Relaxed structures: Mg3Zn2S2Te3

In Mg3Zn2S2Te3, every Mg atom was replaced by Hg or Pb. Each began in the structure of Mg3Zn2S2Te3, and the atoms and the lattice relaxed within its symmetry.

Mg3Zn2S2Te3 (Imm2), relaxed in PBEsol (our DFT code):
{"group": "Imm2", "cell": {"a": 4.249, "b": 4.252, "c": 29.609}, "sites": [["Mg", "2b", 0, 0.5, 0.2033], ["Mg", "2b", 0, 0.5, 0.8205], ["Mg", "2b", 0, 0.5, 0.9822], ["S", "2a", 0, 0, 0.3638], ["S", "2a", 0, 0, 0.9391], ["Te", "2a", 0, 0, 0.1442], ["Te", "2a", 0, 0, 0.541], ["Te", "2a", 0, 0, 0.762], ["Zn", "2b", 0, 0.5, 0.4014], ["Zn", "2b", 0, 0.5, 0.5925]]}

Mg3Zn2S2Te3 (Imm2), relaxed in AM05 (VASP):
{"group": "Imm2", "cell": {"a": 4.262, "b": 4.264, "c": 29.77}, "sites": [["Mg", "2b", 0, 0.5, 0.2033], ["Mg", "2b", 0, 0.5, 0.8203], ["Mg", "2b", 0, 0.5, 0.9824], ["S", "2a", 0, 0, 0.3635], ["S", "2a", 0, 0, 0.9393], ["Te", "2a", 0, 0, 0.1443], ["Te", "2a", 0, 0, 0.5412], ["Te", "2a", 0, 0, 0.7618], ["Zn", "2b", 0, 0.5, 0.4014], ["Zn", "2b", 0, 0.5, 0.5926]]}

Hg3Zn2S2Te3 (Imm2), relaxed in PBEsol (our DFT code):
{"group": "Imm2", "cell": {"a": 4.295, "b": 4.3, "c": 30.098}, "sites": [["Hg", "2b", 0, 0.5, 0.0156], ["Hg", "2b", 0, 0.5, 0.1809], ["Hg", "2b", 0, 0.5, 0.7981], ["S", "2a", 0, 0, 0.1339], ["S", "2a", 0, 0, 0.5626], ["Te", "2a", 0, 0, 0.3572], ["Te", "2a", 0, 0, 0.7397], ["Te", "2a", 0, 0, 0.9567], ["Zn", "2b", 0, 0.5, 0.4071], ["Zn", "2b", 0, 0.5, 0.5982]]}

Hg3Zn2S2Te3 (Imm2), relaxed in AM05 (VASP):
{"group": "Imm2", "cell": {"a": 4.311, "b": 4.315, "c": 30.306}, "sites": [["Hg", "2b", 0, 0.5, 0.0151], ["Hg", "2b", 0, 0.5, 0.1815], ["Hg", "2b", 0, 0.5, 0.7983], ["S", "2a", 0, 0, 0.1342], ["S", "2a", 0, 0, 0.5623], ["Te", "2a", 0, 0, 0.3572], ["Te", "2a", 0, 0, 0.74], ["Te", "2a", 0, 0, 0.9564], ["Zn", "2b", 0, 0.5, 0.4069], ["Zn", "2b", 0, 0.5, 0.5982]]}

Pb3Zn2S2Te3 (Imm2), unstable to distortion according to a learned potential, relaxed in PBEsol (our DFT code):
{"group": "Imm2", "cell": {"a": 4.359, "b": 4.365, "c": 34.67}, "sites": [["Pb", "2b", 0, 0.5, 0.1972], ["Pb", "2b", 0, 0.5, 0.8226], ["Pb", "2b", 0, 0.5, 0.9849], ["S", "2a", 0, 0, 0.3739], ["S", "2a", 0, 0, 0.9336], ["Te", "2a", 0, 0, 0.134], ["Te", "2a", 0, 0, 0.5488], ["Te", "2a", 0, 0, 0.76], ["Zn", "2b", 0, 0.5, 0.4038], ["Zn", "2b", 0, 0.5, 0.5912]]}

Pb3Zn2S2Te3 (Imm2), unstable to distortion according to a learned potential, relaxed in AM05 (VASP):
{"group": "Imm2", "cell": {"a": 4.399, "b": 4.406, "c": 34.613}, "sites": [["Pb", "2a", 0, 0, 0.1972], ["Pb", "2a", 0, 0, 0.8226], ["Pb", "2a", 0, 0, 0.9849], ["S", "2b", 0, 0.5, 0.3738], ["S", "2b", 0, 0.5, 0.9337], ["Te", "2b", 0, 0.5, 0.134], ["Te", "2b", 0, 0.5, 0.5488], ["Te", "2b", 0, 0.5, 0.7599], ["Zn", "2a", 0, 0, 0.4038], ["Zn", "2a", 0, 0, 0.5912]]}

Pb3Zn2S2Te3 (Imm2), unstable to distortion according to a learned potential, relaxed in LDA (CP2K):
{"group": "Imm2", "cell": {"a": 4.29, "b": 4.297, "c": 34.426}, "sites": [["Pb", "2b", 0, 0.5, 0.1975], ["Pb", "2b", 0, 0.5, 0.8223], ["Pb", "2b", 0, 0.5, 0.9849], ["S", "2a", 0, 0, 0.3734], ["S", "2a", 0, 0, 0.9337], ["Te", "2a", 0, 0, 0.1348], ["Te", "2a", 0, 0, 0.5484], ["Te", "2a", 0, 0, 0.76], ["Zn", "2b", 0, 0.5, 0.4036], ["Zn", "2b", 0, 0.5, 0.5915]]}
